Relaxed structures: PtS

The crystal structure of PtS was changed from P42/mmc to rocksalt, wurtzite or zinc blende. The composition was held, and the atoms and the lattice relaxed within each structure's symmetry.

PtS (P42/mmc), relaxed in SOGGA (VASP):
{"group": "P4_2/mmc", "cell": {"a": 3.457, "c": 6.054}, "sites": [["Pt", "2c", 0, 0.5, 0], ["S", "2e", 0, 0, 0.25]]}

PtS (P42/mmc), relaxed in LDA (VASP):
{"group": "P4_2/mmc", "cell": {"a": 3.451, "c": 6.063}, "sites": [["Pt", "2c", 0, 0.5, 0], ["S", "2e", 0, 0, 0.25]]}

PtS (Fm-3m), relaxed in r2SCAN (VASP):
{"group": "Fm-3m", "cell": {"a": 5.019}, "sites": [["Pt", "4a", 0, 0, 0], ["S", "4b", 0, 0, 0.5]]}

PtS (Fm-3m), relaxed in PBEsol (Quantum ESPRESSO):
{"group": "Fm-3m", "cell": {"a": 4.972}, "sites": [["Pt", "4a", 0, 0, 0], ["S", "4b", 0, 0, 0.5]]}

PtS (Fm-3m), relaxed in SOGGA (VASP):
{"group": "Fm-3m", "cell": {"a": 4.949}, "sites": [["Pt", "4a", 0, 0, 0], ["S", "4b", 0, 0, 0.5]]}

PtS (Fm-3m), relaxed in LDA (VASP):
{"group": "Fm-3m", "cell": {"a": 4.956}, "sites": [["Pt", "4a", 0, 0, 0], ["S", "4b", 0, 0, 0.5]]}

PtS (P63mc), unstable to distortion according to a learned potential, relaxed in r2SCAN (VASP):
{"group": "P6_3mc", "cell": {"a": 3.57, "c": 6.829}, "sites": [["Pt", "2b", "1/3", "2/3", 0.0185], ["S", "2b", "1/3", "2/3", 0.3575]]}

PtS (P63mc), unstable to distortion according to a learned potential, relaxed in PBEsol (Quantum ESPRESSO):
{"group": "P6_3mc", "cell": {"a": 3.448, "c": 6.998}, "sites": [["Pt", "2b", "1/3", "2/3", 0.0239], ["S", "2b", "1/3", "2/3", 0.3521]]}

PtS (P63mc), unstable to distortion according to a learned potential, relaxed in SOGGA (VASP) (doubtful: it relaxed to a cell whose proportions differ from the given one's by over 8%):
{"group": "P6_3mc", "cell": {"a": 3.384, "c": 7.074}, "sites": [["Pt", "2b", "1/3", "2/3", 0.027], ["S", "2b", "1/3", "2/3", 0.349]]}

PtS (P63mc), unstable to distortion according to a learned potential, relaxed in LDA (VASP):
{"group": "P6_3mc", "cell": {"a": 3.422, "c": 7.001}, "sites": [["Pt", "2b", "1/3", "2/3", 0.0248], ["S", "2b", "1/3", "2/3", 0.3512]]}

PtS (F-43m), unstable to distortion according to a learned potential, relaxed in r2SCAN (VASP):
{"group": "F-43m", "cell": {"a": 5.373}, "sites": [["Pt", "4a", 0, 0, 0], ["S", "4d", 0.25, 0.25, 0.75]]}

PtS (F-43m), unstable to distortion according to a learned potential, relaxed in PBEsol (Quantum ESPRESSO):
{"group": "F-43m", "cell": {"a": 5.337}, "sites": [["Pt", "4a", 0, 0, 0], ["S", "4d", 0.25, 0.25, 0.75]]}

PtS (F-43m), unstable to distortion according to a learned potential, relaxed in SOGGA (VASP):
{"group": "F-43m", "cell": {"a": 5.317}, "sites": [["Pt", "4a", 0, 0, 0], ["S", "4d", 0.25, 0.25, 0.75]]}

PtS (F-43m), unstable to distortion according to a learned potential, relaxed in LDA (VASP):
{"group": "F-43m", "cell": {"a": 5.317}, "sites": [["Pt", "4a", 0, 0, 0], ["S", "4d", 0.25, 0.25, 0.75]]}
